Relaxed structures: RhPt2Zn

Films of RhPt2Zn were cut with (10-10) or (11-20) faces. Each has the bulk's composition, and bare surfaces. The in-plane lattice was held at the bulk's, and all atoms relaxed.

RhPt2Zn (R-3m), spin-polarized, relaxed in PBEsol:
{"group": "R-3m", "cell": {"a": 2.749, "c": 26.07}, "sites": [["Pt", "6c", 0, 0, 0.2473], ["Rh", "3a", 0, 0, 0], ["Zn", "3b", 0, 0, 0.5]]}

The (10-10) surface of RhPt2Zn (R-3m), 7.9 Å film, spin-polarized, relaxed in r2SCAN:
40
Lattice="2.7752 0 0 0 26.1152 0 0 0 20.1432" pbc="T T F"
Pt 1.388 15.521 6.409
Zn 1.388 22.005 6.516
Rh 1.388 8.785 6.713
Pt 1.388 2.426 6.834
Zn 0 4.546 6.997
Pt 0 10.972 7.281
Rh 0 17.617 7.318
Pt 0 23.981 7.366
Zn 1.388 13.137 7.458
Pt 1.388 19.836 7.851
Pt 1.388 6.425 8.037
Rh 1.388 0.036 8.232
Pt 0 15.074 8.692
Rh 0 8.642 8.902
Zn 0 21.836 8.859
Pt 0 2.279 9.128
Rh 1.388 17.448 9.562
Pt 1.388 10.983 9.659
Zn 1.388 4.379 9.793
Pt 1.388 23.848 9.82
Zn 0 13.031 10.35
Pt 0 19.677 10.324
Pt 0 6.427 10.485
Rh 0 26.077 10.581
Pt 1.388 15.131 11.015
Rh 1.388 8.768 11.241
Zn 1.388 21.69 11.284
Pt 1.388 2.336 11.451
Rh 0 17.374 11.911
Pt 0 10.985 12.106
Pt 0 23.69 12.292
Zn 0 4.273 12.685
Pt 1.388 19.545 12.777
Rh 1.388 25.908 12.825
Pt 1.388 6.438 12.862
Zn 1.388 12.865 13.146
Pt 0 14.984 13.309
Rh 0 8.625 13.43
Zn 0 21.52 13.627
Pt 0 1.889 13.734

The (10-10) surface of RhPt2Zn (R-3m), 7.9 Å film, spin-polarized, relaxed in PBEsol:
40
Lattice="2.7495 0 0 0 26.0692 0 0 0 20.1432" pbc="T T F"
Pt 1.375 15.498 6.494
Zn 1.375 21.986 6.546
Rh 1.375 8.738 6.724
Pt 1.375 2.385 6.8
Zn 0 4.516 7.066
Pt 0 10.891 7.269
Rh 0 17.595 7.361
Pt 0 23.968 7.414
Zn 1.375 13.076 7.533
Pt 1.375 19.803 7.86
Pt 1.375 6.447 8.055
Rh 1.375 0.06 8.288
Pt 0 15.046 8.749
Rh 0 8.658 8.936
Zn 0 21.81 8.881
Pt 0 2.277 9.087
Pt 1.375 10.95 9.648
Rh 1.375 17.404 9.554
Zn 1.375 4.387 9.769
Pt 1.375 23.837 9.846
Pt 0 19.611 10.297
Zn 0 12.992 10.374
Pt 0 6.43 10.496
Rh 0 26.045 10.589
Pt 1.375 15.103 11.056
Rh 1.375 8.721 11.207
Zn 1.375 21.638 11.262
Pt 1.375 2.334 11.394
Rh 0 17.32 11.855
Pt 0 10.932 12.088
Pt 0 23.646 12.283
Zn 0 4.304 12.61
Pt 1.375 19.481 12.729
Rh 1.375 25.854 12.782
Pt 1.375 6.489 12.874
Zn 1.375 12.864 13.077
Pt 0 14.994 13.343
Rh 0 8.641 13.419
Pt 0 1.881 13.649
Zn 0 21.463 13.597

The (11-20) surface of RhPt2Zn (R-3m), 9.6 Å film, spin-polarized, relaxed in r2SCAN:
28
Lattice="8.8513 -0.0121 0 -0.8637 4.7286 0 0 0 21.2482" pbc="T T F"
Zn 4.426 -0.006 6.401
Pt 2.048 1.158 6.558
Pt 5.939 3.559 6.558
Rh -0.432 2.364 6.673
Zn 3.994 2.358 7.639
Pt 6.31 1.145 7.796
Pt 1.678 3.572 7.796
Rh 0 0 7.851
Zn 4.426 -0.006 9.214
Pt 2.094 1.209 9.259
Rh -0.432 2.364 9.293
Pt 5.894 3.507 9.259
Rh 0 0 10.624
Pt 6.316 1.142 10.624
Zn 3.994 2.358 10.624
Pt 1.672 3.575 10.624
Zn 4.426 -0.006 12.034
Pt 2.094 1.209 11.989
Rh -0.432 2.364 11.955
Pt 5.894 3.507 11.989
Rh 0 0 13.398
Pt 6.31 1.145 13.452
Pt 1.678 3.572 13.452
Zn 3.994 2.358 13.609
Rh -0.432 2.364 14.575
Pt 2.048 1.158 14.69
Pt 5.939 3.559 14.69
Zn 4.426 -0.006 14.847

The (11-20) surface of RhPt2Zn (R-3m), 9.6 Å film, spin-polarized, relaxed in PBEsol:
28
Lattice="8.8335 -0.0002 0 -0.8557 4.6847 0 0 0 21.2482" pbc="T T F"
Zn 4.417 0 6.442
Pt 2.007 1.161 6.601
Pt 5.971 3.524 6.601
Rh -0.428 2.342 6.707
Zn 3.989 2.342 7.657
Pt 6.327 1.129 7.823
Pt 1.651 3.555 7.823
Rh 0 0 7.907
Zn 4.417 0 9.224
Pt 2.078 1.213 9.275
Rh -0.428 2.342 9.292
Pt 5.899 3.471 9.275
Rh 0 0 10.624
Pt 6.335 1.128 10.624
Zn 3.989 2.342 10.624
Pt 1.643 3.556 10.624
Zn 4.417 0 12.025
Pt 2.078 1.213 11.973
Rh -0.428 2.342 11.956
Pt 5.899 3.471 11.973
Rh 0 0 13.341
Pt 6.327 1.129 13.425
Pt 1.651 3.555 13.425
Zn 3.989 2.342 13.591
Rh -0.428 2.342 14.541
Pt 2.007 1.161 14.647
Pt 5.971 3.524 14.647
Zn 4.417 0 14.806
